Relaxed structures: MgCr5Te8

In MgCr5Te8, a fraction x of the Te atoms was replaced by Se. Every composition used one cell of 14 atoms with 8 of these sites, and the atoms and the lattice relaxed.

MgCr5Te8 (F-43m), spin-polarized, relaxed in r2SCAN (VASP):
{"group": "F-43m", "cell": {"a": 11.542}, "sites": [["Cr", "4c", 0.25, 0.25, 0.25], ["Cr", "16e", 0.1246, 0.1246, 0.6246], ["Mg", "4a", 0, 0, 0], ["Te", "16e", 0.1154, 0.1154, 0.3846], ["Te", "16e", 0.1375, 0.1375, 0.8625]]}

MgCr5Te8 (F-43m), spin-polarized, relaxed in PBEsol (VASP):
{"group": "F-43m", "cell": {"a": 11.352}, "sites": [["Cr", "4c", 0.25, 0.25, 0.25], ["Cr", "16e", 0.1243, 0.1243, 0.6243], ["Mg", "4a", 0, 0, 0], ["Te", "16e", 0.1155, 0.1155, 0.3845], ["Te", "16e", 0.1386, 0.1386, 0.8614]]}

MgCr5Te6Se2 (R3m), spin-polarized, relaxed in PBEsol (VASP):
{"group": "R3m", "cell": {"a": 7.802, "c": 19.569}, "sites": [["Cr", "3a", 0, 0, 0.3739], ["Cr", "3a", 0, 0, 0.7314], ["Cr", "9b", 0.168, 0.3361, 0.2084], ["Mg", "3a", 0, 0, 0.0225], ["Se", "3a", 0, 0, 0.1507], ["Se", "3a", 0, 0, 0.6049], ["Te", "9b", 0.0166, 0.5083, 0.1252], ["Te", "9b", 0.178, 0.356, 0.9553]]}

MgCr5Te3Se5 (Cm), spin-polarized, relaxed in PBEsol (VASP):
{"group": "Cm", "cell": {"a": 12.177, "b": 8.249, "c": 7.653, "beta": 128.79}, "sites": [["Cr", "2a", 0.3463, 0.5, 0.3598], ["Cr", "2a", 0.3709, 0, 0.624], ["Cr", "2a", 0.3835, 0, 0.1334], ["Cr", "4b", 0.1291, 0.2561, 0.624], ["Mg", "2a", 0.3878, 0.5, 0.8712], ["Se", "2a", 0.1591, 0.5, 0.4303], ["Se", "4b", 0.3699, 0.1976, 0.3724], ["Se", "4b", 0.3843, 0.1918, 0.8842], ["Te", "2a", 0.0826, 0, 0.3526], ["Te", "2a", 0.0964, 0, 0.8187], ["Te", "2a", 0.1568, 0.5, 0.8989]]}

MgCr5TeSe7 (R3m), spin-polarized, relaxed in PBEsol (VASP):
{"group": "R3m", "cell": {"a": 7.549, "c": 18.191}, "sites": [["Cr", "3a", 0, 0, 0.3779], ["Cr", "3a", 0, 0, 0.7555], ["Cr", "9b", 0.17, 0.3401, 0.2109], ["Mg", "3a", 0, 0, 0.9787], ["Se", "3a", 0, 0, 0.6202], ["Se", "9b", 0.0275, 0.5137, 0.1309], ["Se", "9b", 0.188, 0.376, 0.9542], ["Te", "3a", 0, 0, 0.1295]]}
